Relaxed structures from a DFT study of Al on W's site in WSe2 (P63/mmc)

They can include metastable forms and reference structures, such as a clean host or a free molecule. Learned potentials proposed many of the starting structures, and made any amorphous part.

A periodic cell (AlSe76W37, charge -3), relaxed in r2SCAN+rVV10:
114
Lattice="-11.5501 -8.5737 0 -13.2001 5.7158 0 -6.6001 0 -13.1509" pbc="T T T"
Se -16.5 -1.871 -11.551
Se -16.48 -7.631 -11.475
Se -24.738 -4.768 -11.52
Se -21.445 -4.762 -11.519
Se -14.856 -4.768 -11.515
Se -18.152 -4.731 -11.48
Se -26.368 -1.921 -11.547
Se -23.086 -1.901 -11.524
Se -19.801 -1.867 -11.547
Se -13.212 -1.908 -11.522
Se -9.931 -1.92 -11.545
Se -24.759 0.943 -11.524
Se -11.575 0.939 -11.547
Se -8.269 0.943 -11.476
Se -21.459 0.968 -11.525
Se -18.149 0.967 -11.519
Se -14.848 0.954 -11.529
Se -19.8 3.819 -11.517
Se -16.471 3.798 -11.548
Al -18.145 -6.656 -9.863
W -14.754 -6.675 -9.862
W -26.392 -3.813 -9.863
W -23.089 -3.809 -9.863
W -13.206 -3.816 -9.863
W -19.846 -3.725 -9.864
W -16.457 -3.721 -9.864
W -24.743 -0.97 -9.863
W -11.56 -0.954 -9.863
W -8.301 -1.032 -9.863
W -21.437 -0.931 -9.863
W -18.145 -0.943 -9.864
W -14.868 -0.941 -9.863
W -23.124 1.911 -9.863
W -19.805 1.919 -9.863
W -16.48 1.917 -9.863
W -13.2 1.887 -9.863
W -9.991 1.906 -9.863
W -18.099 4.686 -9.863
Se -16.478 -7.632 -8.25
Se -21.444 -4.761 -8.208
Se -14.856 -4.767 -8.21
Se -11.558 -4.773 -8.201
Se -18.151 -4.733 -8.249
Se -26.367 -1.922 -8.178
Se -23.085 -1.901 -8.202
Se -19.8 -1.868 -8.181
Se -16.5 -1.872 -8.176
Se -13.212 -1.908 -8.204
Se -9.931 -1.921 -8.181
Se -11.574 0.94 -8.179
Se -8.268 0.943 -8.249
Se -21.458 0.967 -8.201
Se -18.149 0.967 -8.208
Se -14.848 0.954 -8.197
Se -19.799 3.819 -8.209
Se -16.471 3.798 -8.178
Se -13.188 3.806 -8.206
Se -18.149 -6.668 -4.961
Se -14.849 -6.669 -4.956
Se -23.101 -3.809 -4.951
Se -19.801 -3.811 -4.957
Se -16.5 -3.812 -4.958
Se -13.199 -3.812 -4.952
Se -18.151 -0.953 -4.953
Se -14.848 -0.953 -4.952
Se -11.55 -0.954 -4.953
Se -8.25 -0.951 -4.959
Se -4.949 -0.95 -4.958
Se -19.801 1.905 -4.953
Se -16.5 1.906 -4.952
Se -13.2 1.908 -4.952
Se -9.898 1.907 -4.959
Se -14.849 4.765 -4.951
Se -11.549 -6.668 -4.948
Se -9.9 -3.812 -4.95
Se -21.452 -0.953 -4.95
W -13.201 -7.62 -3.285
W -21.451 -4.762 -3.287
W -18.149 -4.762 -3.293
W -14.85 -4.763 -3.288
W -11.55 -4.763 -3.283
W -8.25 -4.764 -3.285
W -23.1 -1.905 -3.282
W -19.801 -1.906 -3.287
W -16.5 -1.907 -3.29
W -13.199 -1.907 -3.285
W -9.898 -1.905 -3.288
W -6.599 -1.904 -3.29
W -18.15 0.954 -3.288
W -14.849 0.954 -3.287
W -11.548 0.953 -3.29
W -8.249 0.953 -3.294
W -4.948 0.954 -3.291
W -16.499 3.813 -3.288
W -13.199 3.812 -3.285
Se -14.85 -6.668 -1.619
Se -11.55 -6.668 -1.615
Se -23.099 -3.809 -1.616
Se -19.799 -3.812 -1.624
Se -16.501 -3.811 -1.623
Se -13.2 -3.812 -1.617
Se -9.9 -3.81 -1.617
Se -6.599 -3.809 -1.622
Se -21.45 -0.953 -1.616
Se -18.149 -0.953 -1.624
Se -14.851 -0.953 -1.623
Se -11.548 -0.951 -1.623
Se -8.248 -0.951 -1.626
Se -4.95 -0.951 -1.624
Se -16.499 1.907 -1.623
Se -13.198 1.905 -1.621
Se -9.898 1.905 -1.626
Se -6.6 1.906 -1.628
Se -14.85 4.766 -1.617

A periodic cell (AlSe76W37, charge -2, atomic moments summing to 0.9 μB), relaxed in r2SCAN+rVV10:
114
Lattice="-11.5501 -8.5737 0 -13.2001 5.7158 0 -6.6001 0 -13.1509" pbc="T T T"
Se -19.805 -1.836 -11.554
Se -11.598 0.943 -11.554
Se -16.49 -7.616 -11.489
Se -24.742 -4.751 -11.521
Se -21.423 -4.767 -11.502
Se -14.852 -4.752 -11.527
Se -18.148 -4.702 -11.48
Se -26.381 -1.904 -11.541
Se -23.091 -1.896 -11.527
Se -16.5 -1.855 -11.546
Se -13.218 -1.899 -11.521
Se -9.937 -1.913 -11.546
Se -8.289 0.94 -11.477
Se -24.762 0.952 -11.528
Se -21.466 0.978 -11.524
Se -18.152 0.984 -11.521
Se -14.856 0.973 -11.532
Se -19.807 3.823 -11.529
Se -16.485 3.817 -11.544
Al -18.121 -6.649 -9.863
W -14.771 -6.644 -9.863
W -26.4 -3.799 -9.863
W -23.087 -3.799 -9.863
W -13.211 -3.809 -9.863
W -19.812 -3.676 -9.864
W -16.445 -3.716 -9.863
W -24.745 -0.959 -9.863
W -8.296 -1.028 -9.864
W -21.448 -0.926 -9.864
W -18.153 -0.925 -9.864
W -14.869 -0.921 -9.863
W -11.568 -0.944 -9.863
W -23.131 1.921 -9.864
W -19.811 1.931 -9.864
W -16.484 1.932 -9.863
W -13.209 1.908 -9.863
W -10.006 1.868 -9.863
W -18.127 4.698 -9.864
Se -16.49 -7.616 -8.238
Se -21.423 -4.766 -8.225
Se -14.852 -4.752 -8.199
Se -11.562 -4.764 -8.199
Se -18.148 -4.702 -8.248
Se -26.381 -1.904 -8.185
Se -23.091 -1.896 -8.199
Se -16.501 -1.856 -8.18
Se -13.218 -1.899 -8.206
Se -9.937 -1.914 -8.182
Se -19.805 -1.836 -8.173
Se -11.598 0.943 -8.172
Se -8.288 0.939 -8.25
Se -21.466 0.978 -8.203
Se -18.152 0.984 -8.207
Se -14.857 0.973 -8.194
Se -19.807 3.823 -8.199
Se -16.485 3.817 -8.183
Se -13.192 3.823 -8.205
Se -18.149 -6.668 -4.961
Se -14.849 -6.668 -4.956
Se -23.1 -3.809 -4.952
Se -19.8 -3.81 -4.956
Se -16.499 -3.811 -4.957
Se -13.198 -3.811 -4.952
Se -9.9 -3.812 -4.951
Se -21.452 -0.953 -4.95
Se -18.151 -0.953 -4.953
Se -14.848 -0.953 -4.952
Se -11.55 -0.953 -4.953
Se -8.25 -0.952 -4.958
Se -4.949 -0.951 -4.958
Se -19.801 1.904 -4.954
Se -16.5 1.906 -4.953
Se -13.2 1.908 -4.952
Se -9.899 1.907 -4.957
Se -14.849 4.765 -4.952
Se -11.549 -6.668 -4.949
W -13.201 -7.62 -3.285
W -21.451 -4.763 -3.288
W -18.15 -4.763 -3.292
W -14.849 -4.764 -3.288
W -11.55 -4.763 -3.283
W -8.25 -4.763 -3.286
W -23.101 -1.905 -3.283
W -19.801 -1.906 -3.287
W -16.5 -1.907 -3.289
W -13.199 -1.907 -3.286
W -9.898 -1.906 -3.288
W -6.599 -1.905 -3.29
W -18.15 0.953 -3.288
W -14.85 0.953 -3.288
W -11.549 0.953 -3.289
W -8.25 0.953 -3.293
W -4.949 0.954 -3.291
W -16.5 3.812 -3.288
W -13.2 3.812 -3.286
Se -14.851 -6.669 -1.62
Se -11.551 -6.668 -1.615
Se -23.099 -3.81 -1.618
Se -19.799 -3.811 -1.623
Se -16.5 -3.812 -1.623
Se -13.2 -3.811 -1.618
Se -9.899 -3.81 -1.618
Se -6.599 -3.809 -1.622
Se -21.45 -0.953 -1.618
Se -18.149 -0.953 -1.623
Se -14.851 -0.953 -1.623
Se -11.548 -0.952 -1.623
Se -8.248 -0.951 -1.625
Se -4.951 -0.951 -1.624
Se -16.5 1.906 -1.623
Se -13.199 1.905 -1.621
Se -9.899 1.905 -1.625
Se -6.6 1.906 -1.627
Se -14.851 4.765 -1.619

A periodic cell (AlSe36W17, charge +1), relaxed in HSE06:
54
Lattice="9.9001 0 0 4.95 8.5737 0 0 0 13.1509" pbc="T T T"
Se 8.294 6.698 1.533
Se 4.975 0.926 1.565
Se 11.54 6.711 1.561
Se 1.714 0.907 1.677
Se 8.248 0.947 1.683
Se 3.262 3.79 1.675
Se 6.631 3.808 1.658
Se 9.897 3.896 1.679
Se 4.962 6.687 1.651
W 3.442 1.835 3.288
W 6.505 1.872 3.286
Al 9.945 1.937 3.293
W 4.954 4.763 3.287
W 8.196 4.934 3.289
W 11.567 4.931 3.287
W 6.708 7.49 3.286
W 13.133 7.543 3.289
W 9.904 7.624 3.288
Se 1.714 0.908 4.898
Se 8.247 0.946 4.894
Se 3.262 3.79 4.899
Se 6.63 3.807 4.917
Se 9.896 3.899 4.9
Se 4.963 6.687 4.923
Se 4.977 0.925 5.01
Se 8.293 6.699 5.042
Se 11.539 6.708 5.013
Se 3.31 1.911 8.212
Se 6.612 1.912 8.212
Se 9.912 1.912 8.21
Se 4.959 4.768 8.212
Se 8.26 4.768 8.213
Se 11.562 4.768 8.211
Se 6.609 7.628 8.214
Se 9.913 7.63 8.218
Se 13.212 7.628 8.212
W 1.666 0.966 9.863
W 4.967 0.969 9.862
W 8.269 0.965 9.862
W 3.316 3.821 9.862
W 6.616 3.821 9.862
W 9.918 3.821 9.861
W 4.966 6.678 9.862
W 8.265 6.679 9.862
W 11.571 6.678 9.861
Se 3.31 1.912 11.512
Se 6.613 1.911 11.512
Se 9.912 1.912 11.513
Se 4.96 4.767 11.511
Se 8.261 4.767 11.509
Se 11.561 4.768 11.511
Se 6.609 7.627 11.51
Se 9.914 7.627 11.505
Se 13.212 7.628 11.511

A periodic cell (AlSe36W17, net moment 1 μB), relaxed in HSE06:
54
Lattice="9.9001 0 0 4.95 8.5737 0 0 0 13.1509" pbc="T T T"
Se 8.284 6.687 1.546
Se 4.953 0.934 1.594
Se 6.614 3.81 1.648
Se 4.955 6.691 1.644
Se 11.529 6.686 1.583
Se 1.69 0.906 1.671
Se 8.233 0.938 1.681
Se 3.282 3.806 1.658
Se 9.882 3.867 1.672
W 3.391 1.873 3.284
W 6.515 1.889 3.284
Al 9.939 1.934 3.286
W 4.953 4.774 3.284
W 8.199 4.904 3.285
W 11.559 4.872 3.284
W 6.698 7.5 3.283
W 13.133 7.545 3.284
W 9.885 7.611 3.284
Se 1.691 0.905 4.897
Se 8.233 0.938 4.888
Se 3.283 3.806 4.911
Se 6.614 3.809 4.921
Se 9.882 3.868 4.899
Se 4.956 6.691 4.923
Se 4.954 0.933 4.974
Se 8.283 6.687 5.022
Se 11.53 6.685 4.985
Se 3.297 1.905 8.208
Se 6.6 1.904 8.208
Se 9.899 1.904 8.207
Se 4.947 4.762 8.209
Se 8.249 4.761 8.209
Se 11.548 4.761 8.207
Se 6.597 7.621 8.21
Se 9.9 7.623 8.214
Se 13.199 7.621 8.208
W 1.653 0.957 9.86
W 4.953 0.961 9.86
W 8.255 0.957 9.86
W 3.302 3.813 9.86
W 6.603 3.813 9.86
W 9.904 3.813 9.859
W 4.953 6.672 9.86
W 8.252 6.671 9.86
W 11.557 6.67 9.859
Se 3.297 1.904 11.512
Se 6.6 1.904 11.512
Se 9.899 1.904 11.513
Se 4.948 4.761 11.51
Se 8.249 4.76 11.509
Se 11.548 4.761 11.511
Se 6.597 7.621 11.51
Se 9.901 7.62 11.506
Se 13.199 7.621 11.511

A periodic cell (AlSe36W17, charge -1, net moment 2 μB), relaxed in HSE06:
54
Lattice="9.9001 0 0 4.95 8.5737 0 0 0 13.1509" pbc="T T T"
Se 4.963 0.932 1.571
Se 6.61 3.813 1.647
Se 4.956 6.671 1.644
Se 8.278 6.691 1.58
Se 11.537 6.697 1.575
Se 1.682 0.922 1.67
Se 8.237 0.945 1.681
Se 3.271 3.795 1.661
Se 9.891 3.864 1.668
W 3.408 1.854 3.285
W 6.499 1.886 3.284
Al 9.93 1.935 3.286
W 4.942 4.756 3.284
W 8.212 4.87 3.284
W 11.56 4.884 3.284
W 6.664 7.534 3.284
W 13.141 7.541 3.285
W 9.907 7.63 3.284
Se 1.683 0.922 4.899
Se 8.238 0.944 4.888
Se 3.27 3.796 4.907
Se 6.611 3.813 4.921
Se 9.89 3.863 4.902
Se 4.956 6.671 4.925
Se 4.964 0.931 4.998
Se 8.278 6.69 4.988
Se 11.537 6.696 4.994
Se 3.297 1.904 8.206
Se 6.601 1.903 8.206
Se 9.899 1.905 8.205
Se 4.948 4.762 8.207
Se 8.249 4.761 8.207
Se 11.548 4.761 8.205
Se 6.597 7.621 8.207
Se 9.9 7.623 8.212
Se 13.2 7.623 8.205
W 1.653 0.956 9.859
W 4.954 0.961 9.86
W 8.255 0.957 9.859
W 3.302 3.813 9.859
W 6.603 3.813 9.859
W 9.904 3.814 9.86
W 4.953 6.672 9.86
W 8.251 6.671 9.859
W 11.557 6.67 9.859
Se 3.296 1.904 11.514
Se 6.602 1.903 11.514
Se 9.899 1.904 11.514
Se 4.948 4.761 11.512
Se 8.249 4.76 11.512
Se 11.549 4.761 11.513
Se 6.598 7.622 11.513
Se 9.901 7.62 11.508
Se 13.2 7.622 11.513

A periodic cell (AlSe36W17, charge -2, net moment 1 μB), relaxed in HSE06:
54
Lattice="9.9001 0 0 4.95 8.5737 0 0 0 13.1509" pbc="T T T"
Se 4.95 0.944 1.604
Se 3.3 3.82 1.639
Se 6.601 3.825 1.636
Se 8.284 6.673 1.586
Se 11.532 6.668 1.592
Se 1.677 0.928 1.675
Se 8.231 0.942 1.689
Se 9.887 3.832 1.672
Se 4.96 6.693 1.657
W 3.373 1.914 3.284
W 6.511 1.918 3.283
Al 9.936 1.934 3.286
W 4.95 4.769 3.284
W 8.206 4.844 3.284
W 11.58 4.829 3.284
W 6.697 7.548 3.284
W 13.122 7.546 3.284
W 9.896 7.605 3.284
Se 1.679 0.926 4.895
Se 8.232 0.941 4.879
Se 3.3 3.82 4.929
Se 6.601 3.824 4.93
Se 9.888 3.832 4.897
Se 4.96 6.692 4.913
Se 4.951 0.943 4.964
Se 8.284 6.672 4.982
Se 11.532 6.667 4.976
Se 3.297 1.904 8.205
Se 6.601 1.904 8.204
Se 9.899 1.905 8.204
Se 4.948 4.763 8.206
Se 8.249 4.761 8.206
Se 11.547 4.76 8.204
Se 6.598 7.621 8.206
Se 9.9 7.623 8.21
Se 13.199 7.623 8.204
W 1.653 0.956 9.859
W 4.954 0.96 9.861
W 8.254 0.957 9.86
W 3.301 3.813 9.86
W 6.604 3.813 9.86
W 9.903 3.814 9.86
W 4.953 6.673 9.86
W 8.251 6.67 9.86
W 11.557 6.67 9.86
Se 3.296 1.904 11.515
Se 6.602 1.903 11.516
Se 9.899 1.903 11.516
Se 4.948 4.762 11.513
Se 8.249 4.76 11.514
Se 11.548 4.76 11.515
Se 6.598 7.622 11.514
Se 9.901 7.62 11.51
Se 13.199 7.622 11.515

A periodic cell (AlSe36W17, charge -3), relaxed in HSE06:
54
Lattice="9.9001 0 0 4.95 8.5737 0 0 0 13.1509" pbc="T T T"
Se 4.963 0.943 1.579
Se 6.601 3.824 1.64
Se 4.96 6.66 1.642
Se 8.27 6.686 1.618
Se 11.546 6.693 1.587
Se 1.662 0.94 1.678
Se 8.246 0.951 1.685
Se 3.285 3.805 1.653
Se 9.896 3.84 1.672
W 3.392 1.871 3.285
W 6.501 1.906 3.283
Al 9.916 1.923 3.285
W 4.945 4.759 3.284
W 8.224 4.828 3.282
W 11.561 4.857 3.283
W 13.158 7.536 3.286
W 6.637 7.562 3.286
W 9.913 7.634 3.284
Se 1.667 0.937 4.894
Se 8.247 0.948 4.884
Se 3.284 3.805 4.916
Se 6.602 3.824 4.925
Se 9.895 3.835 4.893
Se 4.959 6.659 4.931
Se 4.965 0.943 4.989
Se 8.271 6.684 4.951
Se 11.545 6.691 4.982
Se 3.298 1.904 8.202
Se 6.603 1.903 8.202
Se 9.899 1.906 8.202
Se 4.948 4.761 8.202
Se 8.249 4.761 8.204
Se 11.548 4.761 8.202
Se 6.597 7.62 8.203
Se 9.9 7.622 8.208
Se 13.2 7.624 8.201
W 1.654 0.955 9.858
W 4.954 0.961 9.86
W 8.255 0.957 9.86
W 3.302 3.812 9.86
W 6.603 3.812 9.86
W 9.903 3.816 9.861
W 4.952 6.672 9.86
W 8.25 6.671 9.86
W 11.558 6.671 9.859
Se 3.297 1.903 11.517
Se 6.603 1.903 11.519
Se 9.901 1.904 11.517
Se 4.949 4.761 11.517
Se 8.247 4.761 11.516
Se 11.549 4.762 11.517
Se 6.598 7.622 11.516
Se 9.901 7.621 11.511
Se 13.2 7.624 11.517

A periodic cell (AlSe36W17, charge -1), relaxed in HSE06:
54
Lattice="9.9001 0 0 4.95 8.5737 0 0 0 13.1509" pbc="T T T"
Se 4.933 0.947 1.618
Se 3.315 3.831 1.63
Se 6.616 3.822 1.637
Se 8.293 6.676 1.559
Se 11.522 6.655 1.591
Se 1.681 0.912 1.679
Se 8.209 0.924 1.688
Se 9.883 3.836 1.683
Se 4.962 6.712 1.655
W 3.357 1.944 3.283
W 6.507 1.917 3.284
Al 9.928 1.922 3.288
W 4.966 4.784 3.284
W 11.598 4.818 3.284
W 8.208 4.88 3.284
W 6.721 7.522 3.283
W 13.11 7.533 3.283
W 9.887 7.593 3.283
Se 1.683 0.909 4.889
Se 4.933 0.946 4.948
Se 8.208 0.923 4.881
Se 3.315 3.831 4.937
Se 6.616 3.821 4.93
Se 9.884 3.839 4.889
Se 4.962 6.712 4.913
Se 8.293 6.677 5.008
Se 11.523 6.656 4.975
Se 3.297 1.905 8.207
Se 6.6 1.904 8.206
Se 9.899 1.904 8.206
Se 4.949 4.763 8.209
Se 8.25 4.761 8.208
Se 11.548 4.76 8.207
Se 6.598 7.621 8.209
Se 9.9 7.624 8.212
Se 13.199 7.622 8.207
W 1.653 0.957 9.86
W 4.953 0.961 9.861
W 8.253 0.957 9.86
W 3.302 3.813 9.86
W 6.604 3.813 9.86
W 9.904 3.813 9.86
W 4.953 6.673 9.86
W 8.252 6.671 9.86
W 11.557 6.67 9.86
Se 3.297 1.905 11.514
Se 6.6 1.903 11.514
Se 9.899 1.904 11.514
Se 4.949 4.762 11.511
Se 8.249 4.76 11.511
Se 11.548 4.76 11.512
Se 6.599 7.622 11.512
Se 9.901 7.621 11.508
Se 13.199 7.622 11.513

A periodic cell (AlSe36W17, charge +1), relaxed in DD-RSH-CAM:
54
Lattice="9.9001 0 0 4.95 8.5737 0 0 0 13.1509" pbc="T T T"
Se 8.293 6.698 1.531
Se 4.975 0.927 1.563
Se 4.962 6.686 1.645
Se 11.541 6.71 1.56
Se 1.712 0.906 1.67
Se 8.251 0.949 1.677
Se 3.263 3.791 1.667
Se 6.63 3.809 1.651
Se 9.896 3.895 1.673
W 3.438 1.838 3.288
W 6.508 1.875 3.285
Al 9.947 1.938 3.293
W 4.953 4.762 3.287
W 8.196 4.929 3.29
W 11.568 4.926 3.286
W 6.705 7.491 3.286
W 13.138 7.545 3.289
W 9.905 7.625 3.288
Se 1.713 0.908 4.905
Se 8.25 0.947 4.9
Se 3.263 3.791 4.907
Se 6.629 3.808 4.925
Se 9.895 3.899 4.907
Se 4.963 6.686 4.93
Se 4.977 0.927 5.011
Se 8.293 6.698 5.045
Se 11.54 6.708 5.015
Se 3.31 1.911 8.208
Se 6.612 1.911 8.208
Se 9.912 1.912 8.206
Se 4.959 4.768 8.208
Se 8.26 4.767 8.209
Se 11.562 4.768 8.207
Se 6.609 7.628 8.211
Se 9.913 7.63 8.214
Se 13.212 7.628 8.208
W 1.666 0.966 9.863
W 4.967 0.969 9.862
W 8.269 0.966 9.862
W 3.316 3.821 9.862
W 6.615 3.821 9.862
W 9.918 3.821 9.861
W 4.966 6.678 9.862
W 8.265 6.679 9.862
W 11.571 6.678 9.861
Se 3.31 1.912 11.516
Se 6.612 1.911 11.516
Se 9.912 1.912 11.517
Se 4.959 4.767 11.516
Se 8.261 4.767 11.513
Se 11.561 4.768 11.515
Se 6.609 7.627 11.514
Se 9.914 7.627 11.509
Se 13.212 7.628 11.516

A periodic cell (AlSe36W17, net moment 1 μB), relaxed in DD-RSH-CAM:
54
Lattice="9.9001 0 0 4.95 8.5737 0 0 0 13.1509" pbc="T T T"
Se 8.284 6.687 1.541
Se 4.953 0.935 1.59
Se 6.615 3.81 1.642
Se 4.956 6.691 1.639
Se 11.53 6.686 1.581
Se 1.69 0.905 1.665
Se 8.233 0.939 1.676
Se 3.283 3.806 1.653
Se 9.881 3.867 1.667
W 3.39 1.874 3.284
W 6.515 1.89 3.284
Al 9.94 1.935 3.286
W 4.954 4.774 3.284
W 8.196 4.904 3.285
W 11.56 4.869 3.284
W 6.697 7.499 3.283
W 13.136 7.545 3.284
W 9.885 7.612 3.284
Se 1.691 0.904 4.902
Se 8.233 0.938 4.893
Se 3.283 3.806 4.916
Se 6.615 3.809 4.927
Se 9.881 3.869 4.904
Se 4.956 6.691 4.929
Se 4.954 0.934 4.978
Se 8.284 6.687 5.027
Se 11.531 6.685 4.987
Se 3.297 1.904 8.204
Se 6.599 1.904 8.204
Se 9.899 1.904 8.203
Se 4.947 4.761 8.205
Se 8.248 4.76 8.205
Se 11.548 4.76 8.203
Se 6.597 7.621 8.206
Se 9.9 7.623 8.21
Se 13.199 7.621 8.204
W 1.653 0.957 9.86
W 4.953 0.961 9.86
W 8.255 0.957 9.86
W 3.302 3.813 9.86
W 6.603 3.813 9.86
W 9.904 3.813 9.859
W 4.953 6.672 9.86
W 8.252 6.671 9.86
W 11.557 6.67 9.859
Se 3.297 1.904 11.516
Se 6.6 1.903 11.516
Se 9.899 1.904 11.517
Se 4.947 4.761 11.514
Se 8.248 4.76 11.513
Se 11.548 4.76 11.515
Se 6.597 7.621 11.514
Se 9.901 7.62 11.509
Se 13.199 7.621 11.515

A periodic cell (AlSe36W17, charge -1, net moment 2 μB), relaxed in DD-RSH-CAM:
54
Lattice="9.9001 0 0 4.95 8.5737 0 0 0 13.1509" pbc="T T T"
Se 4.963 0.932 1.571
Se 6.61 3.814 1.646
Se 4.956 6.671 1.644
Se 8.278 6.691 1.58
Se 11.537 6.698 1.575
Se 1.682 0.923 1.67
Se 8.238 0.945 1.681
Se 3.271 3.796 1.661
Se 9.891 3.864 1.668
W 3.408 1.854 3.285
W 6.499 1.887 3.284
Al 9.93 1.935 3.286
W 4.943 4.757 3.284
W 8.212 4.87 3.284
W 11.561 4.884 3.284
W 6.665 7.534 3.284
W 13.141 7.541 3.285
W 9.908 7.63 3.284
Se 1.683 0.922 4.899
Se 8.238 0.944 4.889
Se 3.271 3.797 4.908
Se 6.611 3.813 4.921
Se 9.891 3.864 4.902
Se 4.956 6.671 4.926
Se 4.964 0.931 4.998
Se 8.279 6.69 4.989
Se 11.537 6.696 4.994
Se 3.297 1.904 8.206
Se 6.601 1.903 8.206
Se 9.899 1.905 8.205
Se 4.948 4.762 8.207
Se 8.249 4.761 8.206
Se 11.548 4.76 8.205
Se 6.597 7.621 8.207
Se 9.899 7.623 8.212
Se 13.2 7.623 8.205
W 1.653 0.956 9.859
W 4.954 0.96 9.86
W 8.255 0.957 9.859
W 3.302 3.812 9.859
W 6.603 3.812 9.859
W 9.903 3.814 9.86
W 4.952 6.672 9.86
W 8.251 6.671 9.859
W 11.557 6.67 9.859
Se 3.296 1.903 11.514
Se 6.602 1.903 11.514
Se 9.899 1.904 11.514
Se 4.948 4.761 11.512
Se 8.249 4.76 11.512
Se 11.548 4.761 11.513
Se 6.598 7.621 11.513
Se 9.901 7.619 11.508
Se 13.199 7.622 11.514

A periodic cell (AlSe36W17, charge -2, net moment 1 μB), relaxed in DD-RSH-CAM:
54
Lattice="9.9001 0 0 4.95 8.5737 0 0 0 13.1509" pbc="T T T"
Se 4.95 0.944 1.599
Se 3.299 3.819 1.636
Se 6.603 3.824 1.633
Se 8.284 6.674 1.582
Se 11.532 6.669 1.588
Se 1.676 0.928 1.67
Se 8.233 0.943 1.685
Se 9.888 3.833 1.668
Se 4.96 6.692 1.652
W 3.373 1.912 3.284
W 6.511 1.915 3.283
Al 9.937 1.934 3.286
W 4.95 4.77 3.284
W 8.208 4.846 3.283
W 11.578 4.831 3.284
W 6.695 7.548 3.285
W 13.123 7.546 3.284
W 9.896 7.606 3.284
Se 1.678 0.925 4.9
Se 8.233 0.941 4.884
Se 3.299 3.82 4.932
Se 6.603 3.824 4.933
Se 9.888 3.832 4.901
Se 4.96 6.691 4.918
Se 4.951 0.943 4.968
Se 8.284 6.674 4.986
Se 11.533 6.668 4.98
Se 3.297 1.904 8.201
Se 6.601 1.903 8.2
Se 9.898 1.905 8.2
Se 4.948 4.763 8.202
Se 8.249 4.76 8.202
Se 11.547 4.76 8.2
Se 6.597 7.621 8.202
Se 9.899 7.622 8.206
Se 13.199 7.623 8.2
W 1.653 0.956 9.859
W 4.954 0.961 9.861
W 8.254 0.957 9.86
W 3.301 3.813 9.86
W 6.604 3.813 9.86
W 9.903 3.814 9.86
W 4.953 6.673 9.86
W 8.251 6.67 9.86
W 11.557 6.67 9.859
Se 3.296 1.903 11.52
Se 6.601 1.903 11.52
Se 9.899 1.903 11.519
Se 4.948 4.761 11.517
Se 8.248 4.76 11.518
Se 11.548 4.76 11.519
Se 6.598 7.621 11.518
Se 9.9 7.62 11.514
Se 13.199 7.622 11.519

A periodic cell (AlSe36W17, charge -3), relaxed in DD-RSH-CAM:
54
Lattice="9.9001 0 0 4.95 8.5737 0 0 0 13.1509" pbc="T T T"
Se 4.964 0.943 1.573
Se 3.283 3.804 1.65
Se 6.602 3.823 1.637
Se 4.96 6.662 1.639
Se 8.27 6.686 1.613
Se 11.546 6.693 1.582
Se 1.662 0.94 1.674
Se 8.247 0.952 1.681
Se 9.896 3.841 1.668
W 3.392 1.868 3.285
W 6.501 1.904 3.283
Al 9.917 1.924 3.285
W 4.945 4.758 3.284
W 8.226 4.83 3.282
W 11.559 4.859 3.283
W 13.156 7.536 3.286
W 6.639 7.562 3.287
W 9.913 7.634 3.284
Se 1.667 0.937 4.898
Se 8.248 0.949 4.888
Se 3.283 3.804 4.919
Se 6.604 3.823 4.927
Se 9.895 3.835 4.898
Se 4.959 6.66 4.934
Se 4.965 0.942 4.994
Se 8.271 6.685 4.955
Se 11.545 6.692 4.987
Se 3.297 1.903 8.197
Se 6.603 1.902 8.197
Se 9.899 1.906 8.198
Se 4.948 4.761 8.198
Se 8.249 4.761 8.2
Se 11.548 4.761 8.198
Se 6.596 7.619 8.198
Se 9.9 7.622 8.204
Se 13.2 7.624 8.196
W 1.655 0.955 9.858
W 4.954 0.961 9.86
W 8.255 0.957 9.859
W 3.302 3.812 9.86
W 6.603 3.811 9.859
W 9.903 3.816 9.861
W 4.952 6.672 9.86
W 8.25 6.671 9.86
W 11.558 6.671 9.859
Se 3.296 1.903 11.522
Se 6.603 1.902 11.523
Se 9.901 1.904 11.521
Se 4.948 4.761 11.521
Se 8.246 4.761 11.52
Se 11.549 4.762 11.521
Se 6.597 7.622 11.52
Se 9.901 7.621 11.515
Se 13.2 7.624 11.521

A periodic cell (AlSe36W17, charge -1), relaxed in DD-RSH-CAM:
54
Lattice="9.9001 0 0 4.95 8.5737 0 0 0 13.1509" pbc="T T T"
Se 4.934 0.948 1.615
Se 3.314 3.831 1.627
Se 6.616 3.822 1.632
Se 4.962 6.711 1.648
Se 8.293 6.676 1.558
Se 11.524 6.657 1.587
Se 1.68 0.912 1.673
Se 8.21 0.925 1.681
Se 9.884 3.836 1.677
W 3.356 1.943 3.283
W 6.509 1.917 3.284
Al 9.928 1.921 3.288
W 4.965 4.784 3.284
W 11.596 4.819 3.284
W 8.21 4.877 3.284
W 6.717 7.524 3.283
W 13.113 7.534 3.283
W 9.888 7.594 3.283
Se 1.682 0.909 4.895
Se 8.21 0.924 4.887
Se 3.314 3.831 4.94
Se 6.616 3.821 4.935
Se 9.885 3.839 4.894
Se 4.962 6.711 4.919
Se 4.934 0.946 4.951
Se 8.293 6.677 5.009
Se 11.525 6.657 4.979
Se 3.297 1.905 8.203
Se 6.599 1.903 8.202
Se 9.898 1.904 8.202
Se 4.949 4.763 8.205
Se 8.249 4.761 8.204
Se 11.548 4.76 8.203
Se 6.598 7.621 8.205
Se 9.9 7.623 8.208
Se 13.198 7.622 8.203
W 1.653 0.957 9.86
W 4.953 0.961 9.861
W 8.253 0.957 9.86
W 3.302 3.813 9.86
W 6.604 3.813 9.86
W 9.904 3.813 9.86
W 4.953 6.673 9.86
W 8.252 6.671 9.86
W 11.557 6.67 9.86
Se 3.296 1.904 11.518
Se 6.6 1.903 11.518
Se 9.898 1.903 11.518
Se 4.949 4.762 11.515
Se 8.249 4.76 11.515
Se 11.548 4.76 11.516
Se 6.598 7.621 11.516
Se 9.901 7.621 11.512
Se 13.199 7.622 11.517
